Relaxed structures: Ga6N3P2As

One point defect at a time was put into Ga6N3P2As: N vacancy (site 3 of 3); P vacancy (site 1 of 2); Li interstitial. The perfect cell has 24 atoms. Its lattice was held, and the atoms relaxed.

Ga6N3P2As (Pm), relaxed in r2SCAN:
{"group": "Pm", "cell": {"a": 6.156, "b": 3.546, "c": 8.601, "beta": 91.05}, "sites": [["As", "1b", 0.1734, 0.5, 0.0876], ["Ga", "1a", 0.3748, 0, 0.7011], ["Ga", "1a", 0.6849, 0, 0.3119], ["Ga", "1a", 0.9594, 0, 0.9961], ["Ga", "1b", 0.1285, 0.5, 0.3618], ["Ga", "1b", 0.5425, 0.5, 0.9959], ["Ga", "1b", 0.7946, 0.5, 0.635], ["N", "1a", 0.6692, 0, 0.0801], ["N", "1b", 0.5206, 0.5, 0.7647], ["N", "1b", 0.8137, 0.5, 0.4001], ["P", "1a", 0.3466, 0, 0.4338], ["P", "1a", 0.9918, 0, 0.7319]]}

Ga6N3P2As (Pm), relaxed in PBEsol:
{"group": "Pm", "cell": {"a": 6.156, "b": 3.536, "c": 8.582, "beta": 91.02}, "sites": [["As", "1b", 0.1749, 0.5, 0.0883], ["Ga", "1a", 0.3761, 0, 0.702], ["Ga", "1a", 0.6843, 0, 0.3116], ["Ga", "1a", 0.9594, 0, 0.9951], ["Ga", "1b", 0.1263, 0.5, 0.3633], ["Ga", "1b", 0.5442, 0.5, 0.9961], ["Ga", "1b", 0.7932, 0.5, 0.6345], ["N", "1a", 0.6695, 0, 0.0799], ["N", "1b", 0.5212, 0.5, 0.765], ["N", "1b", 0.8115, 0.5, 0.3997], ["P", "1a", 0.3461, 0, 0.4341], ["P", "1a", 0.9932, 0, 0.7305]]}

Ga6N3P2As (Pm), relaxed in r2SCAN+D4:
{"group": "Pm", "cell": {"a": 6.132, "b": 3.532, "c": 8.569, "beta": 91.09}, "sites": [["As", "1b", 0.1739, 0.5, 0.0878], ["Ga", "1a", 0.3749, 0, 0.7016], ["Ga", "1a", 0.6849, 0, 0.3117], ["Ga", "1a", 0.9595, 0, 0.9958], ["Ga", "1b", 0.1284, 0.5, 0.3621], ["Ga", "1b", 0.5428, 0.5, 0.9962], ["Ga", "1b", 0.7938, 0.5, 0.6347], ["N", "1a", 0.6691, 0, 0.08], ["N", "1b", 0.5206, 0.5, 0.7649], ["N", "1b", 0.8132, 0.5, 0.3998], ["P", "1a", 0.347, 0, 0.4341], ["P", "1a", 0.9919, 0, 0.7315]]}

A neutral N vacancy (site 3 of 3) in Ga6N3P2As (Pm), 24-atom cell, relaxed in r2SCAN:
23
Lattice="0 -7.0918 0 6.1562 -3.5459 0.0561 0.0786 3.5459 8.6005" pbc="T T T"
Ga 0.864 -7.092 0.173
As 5.114 -9.01 0.723
As 5.114 -5.173 0.723
N 1.938 -3.546 0.7
Ga 1.914 -3.546 2.692
Ga 1.848 0 2.866
Ga 5.338 -8.883 3.09
Ga 5.338 -5.3 3.09
N 1.106 -5.299 3.482
N 1.106 -1.793 3.482
P 4.058 -7.092 3.718
P 4.003 -3.546 3.754
Ga 1.301 -5.305 5.503
Ga 1.301 -1.787 5.503
Ga 3.988 0 6.045
Ga 3.899 -3.546 6.052
P 0.089 0 6.292
N 3.041 -5.365 6.533
P 0.194 -3.546 6.473
N 3.041 -1.726 6.533
Ga 2.826 -1.642 8.525
Ga 2.826 1.642 8.525
Ga 0.213 0 8.584

A neutral N vacancy (site 3 of 3) in Ga6N3P2As (Pm), 24-atom cell, relaxed in PBEsol:
23
Lattice="0 -7.0711 0 6.1556 -3.5356 0.0547 0.0768 3.5356 8.5817" pbc="T T T"
Ga 0.925 -7.071 0.207
As 5.107 -9.018 0.715
As 5.107 -5.124 0.715
N 1.934 -3.536 0.698
Ga 1.91 -3.536 2.688
Ga 1.833 0 2.82
Ga 5.345 -8.856 3.09
Ga 5.345 -5.287 3.09
N 1.109 -5.271 3.477
N 1.109 -1.8 3.477
P 4.045 -7.071 3.696
P 4.002 -3.536 3.749
Ga 1.304 -5.281 5.484
Ga 1.304 -1.791 5.484
Ga 3.887 -3.536 6.047
Ga 3.987 0 6.029
P 0.078 0 6.269
N 3.037 -5.352 6.513
P 0.187 -3.536 6.501
N 3.037 -1.719 6.513
Ga 2.819 -1.638 8.501
Ga 2.819 1.638 8.501
Ga 0.207 0 8.56

A neutral N vacancy (site 3 of 3) in Ga6N3P2As (Pm), 24-atom cell, relaxed in r2SCAN+D4:
23
Lattice="0 -7.0649 0 6.1314 -3.5324 0.0585 0.0819 3.5324 8.5681" pbc="T T T"
Ga 0.87 -7.065 0.179
As 5.088 -8.98 0.722
As 5.088 -5.15 0.722
N 1.929 -3.532 0.699
Ga 1.906 -3.532 2.682
Ga 1.841 0 2.837
Ga 5.319 -8.849 3.085
Ga 5.319 -5.281 3.085
N 1.106 -5.278 3.466
N 1.106 -1.787 3.466
P 4.038 -7.065 3.706
P 3.986 -3.532 3.744
Ga 1.304 -5.284 5.478
Ga 1.304 -1.78 5.478
Ga 3.885 -3.532 6.036
Ga 3.978 0 6.028
P 0.091 0 6.263
N 3.034 -5.345 6.512
P 0.198 -3.532 6.454
N 3.034 -1.72 6.512
Ga 2.815 -1.639 8.498
Ga 0.214 0 8.549
Ga 2.815 1.639 8.498

A neutral P vacancy (site 1 of 2) in Ga6N3P2As (Pm), 24-atom cell, relaxed in r2SCAN:
23
Lattice="0 -7.0918 0 6.1562 -3.5459 0.0561 0.0786 3.5459 8.6005" pbc="T T T"
N 1.92 -3.546 0.65
N 2.033 -7.092 0.714
As 5.098 -8.836 0.757
As 5.098 -5.347 0.757
Ga 1.983 -7.092 2.701
Ga 1.942 -3.546 2.724
Ga 5.417 -8.86 3.144
Ga 5.417 -5.323 3.144
N 1.189 -5.355 3.492
N 1.189 -1.737 3.492
P 4.081 -7.092 3.767
P 4.116 -3.546 3.842
Ga 1.336 -5.478 5.533
Ga 1.336 -1.614 5.533
Ga 3.934 0 6.077
Ga 3.954 -3.546 6.208
P 0.148 -3.546 6.284
N 3.016 -5.353 6.63
N 3.016 -1.739 6.63
Ga 0.213 0 8.201
Ga 0.319 -3.546 8.57
Ga 2.864 -1.739 8.616
Ga 2.864 1.739 8.616

A neutral P vacancy (site 1 of 2) in Ga6N3P2As (Pm), 24-atom cell, relaxed in PBEsol:
23
Lattice="0 -7.0711 0 6.1556 -3.5356 0.0547 0.0768 3.5356 8.5817" pbc="T T T"
N 1.903 -3.536 0.634
N 2.016 -7.071 0.722
As 5.09 -8.756 0.76
As 5.09 -5.386 0.76
Ga 1.98 -7.071 2.705
Ga 1.932 -3.536 2.7
Ga 5.426 -8.835 3.149
Ga 5.426 -5.307 3.149
N 1.196 -5.34 3.497
N 1.196 -1.731 3.497
P 4.079 -7.071 3.77
P 4.107 -3.536 3.833
Ga 1.35 -5.439 5.529
Ga 1.35 -1.632 5.529
Ga 3.921 0 6.08
Ga 3.992 -3.536 6.213
P 0.134 -3.536 6.276
N 3.021 -5.33 6.623
N 3.021 -1.741 6.623
Ga 0.237 0 8.008
Ga 0.299 -3.536 8.569
Ga 2.845 -1.735 8.605
Ga 2.845 1.735 8.605

A neutral P vacancy (site 1 of 2) in Ga6N3P2As (Pm), 24-atom cell, relaxed in r2SCAN+D4:
23
Lattice="0 -7.0649 0 6.1314 -3.5324 0.0585 0.0819 3.5324 8.5681" pbc="T T T"
N 1.9 -3.532 0.643
N 2.023 -7.065 0.714
As 5.073 -8.794 0.757
As 5.073 -5.336 0.757
Ga 1.977 -7.065 2.694
Ga 1.933 -3.532 2.711
Ga 5.398 -8.827 3.136
Ga 5.398 -5.303 3.136
N 1.189 -5.335 3.482
N 1.189 -1.73 3.482
P 4.066 -7.065 3.759
P 4.1 -3.532 3.834
Ga 1.339 -5.455 5.515
Ga 1.339 -1.61 5.515
Ga 3.922 0 6.063
Ga 3.964 -3.532 6.198
P 0.151 -3.532 6.26
N 3.011 -5.331 6.61
N 3.011 -1.733 6.61
Ga 0.205 0 8.117
Ga 0.317 -3.532 8.541
Ga 2.849 -1.731 8.589
Ga 2.849 1.731 8.589

A neutral Li interstitial in Ga6N3P2As (Pm), 24-atom cell, relaxed in r2SCAN:
25
Lattice="0 -7.0918 0 6.1562 -3.5459 0.0561 0.0786 3.5459 8.6005" pbc="T T T"
As 5.193 -9.043 0.744
N 2.192 -7.163 0.722
As 5.193 -5.282 0.744
N 2.054 -3.617 0.689
Li 3.996 -7.163 1.398
Ga 1.982 -3.617 2.689
Ga 1.9 -0.071 2.761
Ga 5.428 -5.367 3.147
Ga 5.428 -1.866 3.147
N 1.2 -5.388 3.444
N 1.2 -1.845 3.444
P 4.105 -7.163 3.762
P 4.077 -3.617 3.75
Ga 1.354 -5.402 5.454
Ga 1.354 -1.832 5.454
Ga 3.918 -3.617 6.056
Ga 3.952 -0.071 6.081
P 0.158 -3.617 6.243
P 0.119 -0.071 6.267
N 3.049 -5.405 6.558
N 3.049 -1.828 6.558
Ga 0.545 -3.617 8.475
Ga 2.942 -1.746 8.525
Ga 0.341 -0.071 8.535
Ga 2.942 1.604 8.525

A neutral Li interstitial in Ga6N3P2As (Pm), 24-atom cell, relaxed in PBEsol:
25
Lattice="0 -7.0711 0 6.1556 -3.5356 0.0547 0.0768 3.5356 8.5817" pbc="T T T"
As 5.187 -9.04 0.741
N 2.204 -7.142 0.719
As 5.187 -5.243 0.741
N 2.042 -3.606 0.69
Li 4.014 -7.142 1.394
Ga 1.979 -3.606 2.682
Ga 1.903 -0.071 2.746
Ga 5.431 -5.35 3.149
Ga 5.431 -1.863 3.149
N 1.207 -5.373 3.43
N 1.207 -1.84 3.43
P 4.07 -3.606 3.749
P 4.101 -7.142 3.76
Ga 1.36 -5.391 5.435
Ga 1.36 -1.821 5.435
Ga 3.91 -3.606 6.054
Ga 3.946 -0.071 6.08
P 0.151 -3.606 6.205
P 0.109 -0.071 6.248
N 3.043 -5.389 6.549
N 3.043 -1.823 6.549
Ga 0.566 -3.606 8.432
Ga 2.933 -1.738 8.513
Ga 0.323 -0.071 8.52
Ga 2.933 1.597 8.513

A neutral Li interstitial in Ga6N3P2As (Pm), 24-atom cell, relaxed in r2SCAN+D4:
25
Lattice="0 -7.0649 0 6.1314 -3.5324 0.0585 0.0819 3.5324 8.5681" pbc="T T T"
As 5.171 -9.013 0.743
N 2.188 -7.136 0.72
As 5.171 -5.258 0.743
N 2.045 -3.603 0.688
Li 3.986 -7.136 1.397
Ga 1.973 -3.603 2.679
Ga 1.892 -0.071 2.748
Ga 5.405 -5.347 3.14
Ga 5.405 -1.859 3.14
N 1.197 -5.367 3.427
N 1.197 -1.839 3.427
P 4.057 -3.603 3.74
P 4.084 -7.136 3.752
Ga 1.355 -5.382 5.43
Ga 1.355 -1.824 5.43
Ga 3.906 -3.603 6.04
Ga 3.94 -0.071 6.065
P 0.16 -3.603 6.214
P 0.121 -0.071 6.24
N 3.04 -5.384 6.538
N 3.04 -1.822 6.538
Ga 0.551 -3.603 8.438
Ga 2.933 -1.74 8.498
Ga 0.341 -0.071 8.501
Ga 2.933 1.599 8.498
